Relaxed structures: Ti3TaAl8

Biaxial strain was applied to Ti3TaAl8 in the (010) plane. Positive strain is tensile. Indices refer to the conventional cell of the ordered crystal (Imm2). On the tetragonal axes of the simpler crystal in which Ti and Ta aren't told apart, (010) is of the type {100}. The atoms and the rest of the lattice relaxed, so that the only stress is the imposed one.

Ti3TaAl8 (Imm2), relaxed in r2SCAN (VASP):
{"group": "Imm2", "cell": {"a": 3.942, "b": 3.952, "c": 24.232}, "sites": [["Al", "2a", 0, 0, 0.2511], ["Al", "2a", 0, 0, 0.4137], ["Al", "2a", 0, 0, 0.5857], ["Al", "2a", 0, 0, 0.751], ["Al", "2b", 0, 0.5, 0.1627], ["Al", "2b", 0, 0.5, 0.3366], ["Al", "2b", 0, 0.5, 0.4994], ["Al", "2b", 0, 0.5, 0.9999], ["Ta", "2b", 0, 0.5, 0.6723], ["Ti", "2a", 0, 0, 0.0775], ["Ti", "2a", 0, 0, 0.922], ["Ti", "2b", 0, 0.5, 0.8282]]}

Ti3TaAl8 (Imm2), -2% biaxial strain in the (010) plane, relaxed in PBEsol (VASP):
{"group": "Imm2", "cell": {"a": 3.851, "b": 3.998, "c": 23.709}, "sites": [["Al", "2a", 0, 0, 0.163], ["Al", "2a", 0, 0, 0.3369], ["Al", "2a", 0, 0, 0.4995], ["Al", "2a", 0, 0, 0.9998], ["Al", "2b", 0, 0.5, 0.2513], ["Al", "2b", 0, 0.5, 0.4136], ["Al", "2b", 0, 0.5, 0.5852], ["Al", "2b", 0, 0.5, 0.751], ["Ta", "2a", 0, 0, 0.6716], ["Ti", "2a", 0, 0, 0.8283], ["Ti", "2b", 0, 0.5, 0.078], ["Ti", "2b", 0, 0.5, 0.922]]}

Ti3TaAl8 (Imm2), -1% biaxial strain in the (010) plane, relaxed in PBEsol (VASP):
{"group": "Imm2", "cell": {"a": 3.89, "b": 3.97, "c": 23.951}, "sites": [["Al", "2a", 0, 0, 0.1628], ["Al", "2a", 0, 0, 0.3369], ["Al", "2a", 0, 0, 0.4994], ["Al", "2a", 0, 0, 0.9999], ["Al", "2b", 0, 0.5, 0.2512], ["Al", "2b", 0, 0.5, 0.4135], ["Al", "2b", 0, 0.5, 0.5854], ["Al", "2b", 0, 0.5, 0.751], ["Ta", "2a", 0, 0, 0.6719], ["Ti", "2a", 0, 0, 0.8282], ["Ti", "2b", 0, 0.5, 0.0778], ["Ti", "2b", 0, 0.5, 0.9221]]}

Ti3TaAl8 (Imm2), +1% biaxial strain in the (010) plane, relaxed in PBEsol (VASP):
{"group": "Imm2", "cell": {"a": 3.915, "b": 3.969, "c": 24.435}, "sites": [["Al", "2a", 0, 0, 0.0008], ["Al", "2a", 0, 0, 0.1632], ["Al", "2a", 0, 0, 0.3377], ["Al", "2a", 0, 0, 0.5], ["Al", "2b", 0, 0.5, 0.249], ["Al", "2b", 0, 0.5, 0.414], ["Al", "2b", 0, 0.5, 0.5865], ["Al", "2b", 0, 0.5, 0.7488], ["Ta", "2a", 0, 0, 0.8274], ["Ti", "2a", 0, 0, 0.6719], ["Ti", "2b", 0, 0.5, 0.0779], ["Ti", "2b", 0, 0.5, 0.9227]]}

Ti3TaAl8 (Imm2), +2% biaxial strain in the (010) plane, relaxed in PBEsol (VASP):
{"group": "Imm2", "cell": {"a": 3.888, "b": 4.008, "c": 24.677}, "sites": [["Al", "2a", 0, 0, 0.0009], ["Al", "2a", 0, 0, 0.1632], ["Al", "2a", 0, 0, 0.338], ["Al", "2a", 0, 0, 0.5001], ["Al", "2b", 0, 0.5, 0.2489], ["Al", "2b", 0, 0.5, 0.4137], ["Al", "2b", 0, 0.5, 0.5866], ["Al", "2b", 0, 0.5, 0.7488], ["Ta", "2a", 0, 0, 0.827], ["Ti", "2a", 0, 0, 0.6718], ["Ti", "2b", 0, 0.5, 0.078], ["Ti", "2b", 0, 0.5, 0.923]]}

Ti3TaAl8 (Imm2), +2% biaxial strain in the (010) plane, relaxed in r2SCAN (VASP):
{"group": "Imm2", "cell": {"a": 3.9, "b": 4.021, "c": 24.715}, "sites": [["Al", "2a", 0, 0, 0.249], ["Al", "2a", 0, 0, 0.4137], ["Al", "2a", 0, 0, 0.5864], ["Al", "2a", 0, 0, 0.7489], ["Al", "2b", 0, 0.5, 0.0008], ["Al", "2b", 0, 0.5, 0.1634], ["Al", "2b", 0, 0.5, 0.3379], ["Al", "2b", 0, 0.5, 0.5001], ["Ta", "2b", 0, 0.5, 0.8269], ["Ti", "2a", 0, 0, 0.078], ["Ti", "2a", 0, 0, 0.923], ["Ti", "2b", 0, 0.5, 0.6718]]}

Ti3TaAl8 (Imm2), +2% biaxial strain in the (010) plane, other dimensions held, relaxed in PBEsol (VASP):
{"group": "Imm2", "cell": {"a": 3.942, "b": 4.008, "c": 24.677}, "sites": [["Al", "2a", 0, 0, 0.0008], ["Al", "2a", 0, 0, 0.1631], ["Al", "2a", 0, 0, 0.3379], ["Al", "2a", 0, 0, 0.4999], ["Al", "2b", 0, 0.5, 0.2492], ["Al", "2b", 0, 0.5, 0.4136], ["Al", "2b", 0, 0.5, 0.5867], ["Al", "2b", 0, 0.5, 0.7489], ["Ta", "2a", 0, 0, 0.8273], ["Ti", "2a", 0, 0, 0.672], ["Ti", "2b", 0, 0.5, 0.0778], ["Ti", "2b", 0, 0.5, 0.9227]]}
